Crystal record: Zr7Ni6B8 (P6/m)

The starting structure is that of Nb7Ru6B8 (P6/m), with Ru replaced by Ni, and Nb replaced by Zr.

VASP relaxed the atoms and the lattice in PBE, with PBE PAW potentials (B, Ni_pv, Zr_sv), a 520 eV cutoff, Gaussian smearing of 0.1 eV and 3×3×8 k-points along the computed cell's own vectors. The spins are collinear and spin–orbit coupling is left out, so no moment has an orbital part. An atom's moment is the part within a sphere round it, so the atoms' moments needn't add up to the cell's.

Computing times, on virtual CPUs of a shared Intel Xeon server
Method | k-points | Work | Runs | Total CPU time
PBE (VASP) | 3×3×8 | 1 cell of 21 atoms, relaxed | 5 | 2.5 h
A total includes any relaxation, mostly from another method's geometry, and further runs for band edges, spin states, other properties or references, whose cells and meshes can differ.

The PBE formation energy is against the pure elements, each relaxed by the same method, and has no fitted corrections. In a test on known compounds, such values lay typically 0.05 eV per atom from measured enthalpies, and over 0.18 in one case of ten. It doesn't show whether the crystal is stable against other compounds.

The crystal is hexagonal, P6/m (No. 175), with a = 9.233 Å, c = 3.437 Å. These and the sites are of the conventional cell, and the computed one has 21 atoms.

Element | Site | Position | Spin moment in PBE (μB)
B | 2c | 1/3, 2/3, 0 | 0.00
B | 6k | 0.2269, 0.0754, 1/2 | 0.00
Ni | 6k | 0.5143, 0.1728, 1/2 | 0.00
Zr | 1a | 0, 0, 0 | 0.00
Zr | 6j | 0.0758, 0.3765, 0 | 0.00

Property | Method and value
Net spin moment of the 21-atom cell | PBE gives 0.00 μB
Formation energy | PBE gives −0.664 eV/atom
Volume | PBE gives 12.08 Å³ per atom

In PBE the state given has no atom with a moment of 0.1 μB or more, and no gap or one of under 0.1 eV. Its spins started with sizes of 1.5 μB on Ni. The crystal was first relaxed from a start with parallel spins, and two other patterns of signs were then tried at that geometry. Both ended with much the same moments as the first. An order that wasn't tried may lie lower. The relaxation kept the symmetry of the atoms and their starting spins. Any distortions of under 0.02 Å were then averaged out.